Relaxed structures: BaMgAg2Zn

In BaMgAg2Zn, every Zn atom was replaced by Al, Ga or Au. Each began in the structure of BaMgAg2Zn, and the atoms and the lattice relaxed within its symmetry.

BaMgAg2Zn (Imm2), relaxed in optB88-vdW (VASP):
{"group": "Imm2", "cell": {"a": 4.389, "b": 4.477, "c": 12.569}, "sites": [["Ag", "2a", 0, 0, 0.3921], ["Ag", "2b", 0, 0.5, 0.2445], ["Ba", "2a", 0, 0, 0.0016], ["Mg", "2b", 0, 0.5, 0.7508], ["Zn", "2a", 0, 0, 0.6146]]}

BaMgAg2Zn (Imm2), relaxed in r2SCAN (our DFT code):
{"group": "Imm2", "cell": {"a": 4.411, "b": 4.499, "c": 12.427}, "sites": [["Ag", "2a", 0, 0, 0.3918], ["Ag", "2b", 0, 0.5, 0.2438], ["Ba", "2a", 0, 0, 0.0014], ["Mg", "2b", 0, 0.5, 0.7501], ["Zn", "2a", 0, 0, 0.6163]]}

BaMgAg2Zn (Imm2), relaxed in HISS (our DFT code):
{"group": "Imm2", "cell": {"a": 4.331, "b": 4.67, "c": 12.625}, "sites": [["Ag", "2a", 0, 0, 0.3931], ["Ag", "2b", 0, 0.5, 0.2477], ["Ba", "2a", 0, 0, 0.0004], ["Mg", "2b", 0, 0.5, 0.7473], ["Zn", "2a", 0, 0, 0.6149]]}

BaMgAg2Zn (Imm2), relaxed in HSE06 (our DFT code):
{"group": "Imm2", "cell": {"a": 4.328, "b": 4.665, "c": 12.603}, "sites": [["Ag", "2a", 0, 0, 0.3928], ["Ag", "2b", 0, 0.5, 0.2479], ["Ba", "2a", 0, 0, 0.0001], ["Mg", "2b", 0, 0.5, 0.7477], ["Zn", "2a", 0, 0, 0.615]]}

BaMgAg2Al (Imm2), relaxed in r2SCAN (our DFT code) (doubtful: it relaxed to a cell whose proportions differ from the given one's by over 8%):
{"group": "Imm2", "cell": {"a": 4.508, "b": 4.875, "c": 11.572}, "sites": [["Ag", "2a", 0, 0, 0.3922], ["Ag", "2b", 0, 0.5, 0.2417], ["Al", "2a", 0, 0, 0.6237], ["Ba", "2a", 0, 0, 0.9971], ["Mg", "2b", 0, 0.5, 0.7488]]}

BaMgAg2Al (Imm2), relaxed in HISS (our DFT code):
{"group": "Imm2", "cell": {"a": 4.283, "b": 4.916, "c": 12.265}, "sites": [["Ag", "2a", 0, 0, 0.3963], ["Ag", "2b", 0, 0.5, 0.2462], ["Al", "2a", 0, 0, 0.6201], ["Ba", "2a", 0, 0, 0.9981], ["Mg", "2b", 0, 0.5, 0.7427]]}

BaMgAg2Al (Imm2), relaxed in HSE06 (our DFT code):
{"group": "Imm2", "cell": {"a": 4.292, "b": 4.909, "c": 12.216}, "sites": [["Ag", "2a", 0, 0, 0.396], ["Ag", "2b", 0, 0.5, 0.2457], ["Al", "2a", 0, 0, 0.6202], ["Ba", "2a", 0, 0, 0.9978], ["Mg", "2b", 0, 0.5, 0.7438]]}

BaMgAg2Ga (Imm2), relaxed in r2SCAN (our DFT code):
{"group": "Imm2", "cell": {"a": 4.428, "b": 4.736, "c": 11.876}, "sites": [["Ag", "2a", 0, 0, 0.3911], ["Ag", "2b", 0, 0.5, 0.244], ["Ba", "2a", 0, 0, 0.0004], ["Ga", "2a", 0, 0, 0.6219], ["Mg", "2b", 0, 0.5, 0.7462]]}

BaMgAg2Ga (Imm2), relaxed in HISS (our DFT code) (doubtful: it relaxed to a cell whose proportions differ from the given one's by over 8%):
{"group": "Imm2", "cell": {"a": 4.52, "b": 4.822, "c": 11.745}, "sites": [["Ag", "2a", 0, 0, 0.391], ["Ag", "2b", 0, 0.5, 0.2441], ["Ba", "2a", 0, 0, 0.0027], ["Ga", "2a", 0, 0, 0.6227], ["Mg", "2b", 0, 0.5, 0.743]]}

BaMgAg2Ga (Imm2), relaxed in HSE06 (our DFT code) (doubtful: it relaxed to a cell whose proportions differ from the given one's by over 8%):
{"group": "Imm2", "cell": {"a": 4.504, "b": 4.808, "c": 11.806}, "sites": [["Ag", "2a", 0, 0, 0.3908], ["Ag", "2b", 0, 0.5, 0.2442], ["Ba", "2a", 0, 0, 0.0023], ["Ga", "2a", 0, 0, 0.622], ["Mg", "2b", 0, 0.5, 0.7443]]}

BaMgAg2Au (Imm2), relaxed in optB88-vdW (VASP):
{"group": "Imm2", "cell": {"a": 4.282, "b": 4.485, "c": 12.989}, "sites": [["Ag", "2a", 0, 0, 0.6112], ["Ag", "2b", 0, 0.5, 0.2514], ["Au", "2a", 0, 0, 0.3899], ["Ba", "2a", 0, 0, 0.9937], ["Mg", "2b", 0, 0.5, 0.7503]]}

BaMgAg2Au (Imm2), relaxed in r2SCAN (our DFT code):
{"group": "Imm2", "cell": {"a": 4.335, "b": 4.507, "c": 12.739}, "sites": [["Ag", "2a", 0, 0, 0.6119], ["Ag", "2b", 0, 0.5, 0.2508], ["Au", "2a", 0, 0, 0.3887], ["Ba", "2a", 0, 0, 0.9939], ["Mg", "2b", 0, 0.5, 0.7512]]}

BaMgAg2Au (Imm2), relaxed in HISS (our DFT code):
{"group": "Imm2", "cell": {"a": 4.41, "b": 4.532, "c": 12.844}, "sites": [["Ag", "2a", 0, 0, 0.611], ["Ag", "2b", 0, 0.5, 0.251], ["Au", "2a", 0, 0, 0.3889], ["Ba", "2a", 0, 0, 0.9931], ["Mg", "2b", 0, 0.5, 0.7526]]}

BaMgAg2Au (Imm2), relaxed in HSE06 (our DFT code):
{"group": "Imm2", "cell": {"a": 4.406, "b": 4.523, "c": 12.821}, "sites": [["Ag", "2a", 0, 0, 0.6112], ["Ag", "2b", 0, 0.5, 0.2509], ["Au", "2a", 0, 0, 0.3889], ["Ba", "2a", 0, 0, 0.9931], ["Mg", "2b", 0, 0.5, 0.7523]]}
